Relaxed structures: TaNbC2

In TaNbC2, every Nb atom was replaced by V or Hf. Each began in the structure of TaNbC2, and the atoms and the lattice relaxed within its symmetry.

TaVC2 (P-6m2), relaxed in PBE (GPAW):
{"group": "P-6m2", "cell": {"a": 3.041, "c": 5.078}, "sites": [["C", "2g", 0, 0, 0.2321], ["Ta", "1d", "1/3", "2/3", 0.5], ["V", "1e", "2/3", "1/3", 0]]}

TaVC2 (P-6m2), held on the lattice of TaNbC2, relaxed in PBE (GPAW):
{"group": "P-6m2", "cell": {"a": 3.109, "c": 5.352}, "sites": [["C", "2g", 0, 0, 0.2366], ["Ta", "1d", "1/3", "2/3", 0.5], ["V", "1e", "2/3", "1/3", 0]]}
